Relaxed structures: MnTe

Biaxial strain was applied to MnTe in the (111) plane. Positive strain is tensile. The atoms and the rest of the lattice relaxed, so that the only stress is the imposed one.

MnTe (Fm-3m), +0.5% biaxial strain in the (111) plane, spin-polarized, not the ground state, relaxed in PBEsol (VASP):
{"group": "R-3m", "cell": {"a": 3.973, "c": 9.636}, "sites": [["Mn", "3a", 0, 0, 0], ["Te", "3b", 0, 0, 0.5]]}

MnTe (Fm-3m), +1% biaxial strain in the (111) plane, spin-polarized, not the ground state, relaxed in PBEsol (VASP):
{"group": "R-3m", "cell": {"a": 3.992, "c": 9.591}, "sites": [["Mn", "3a", 0, 0, 0], ["Te", "3b", 0, 0, 0.5]]}

MnTe (Fm-3m), +1.5% biaxial strain in the (111) plane, spin-polarized, not the ground state, relaxed in PBEsol (VASP):
{"group": "R-3m", "cell": {"a": 4.012, "c": 9.548}, "sites": [["Mn", "3a", 0, 0, 0], ["Te", "3b", 0, 0, 0.5]]}

MnTe (Fm-3m), +1.5% biaxial strain in the (111) plane, other dimensions held, spin-polarized, not the ground state, relaxed in PBEsol (VASP):
{"group": "R-3m", "cell": {"a": 4.012, "c": 9.682}, "sites": [["Mn", "3a", 0, 0, 0], ["Te", "3b", 0, 0, 0.5]]}
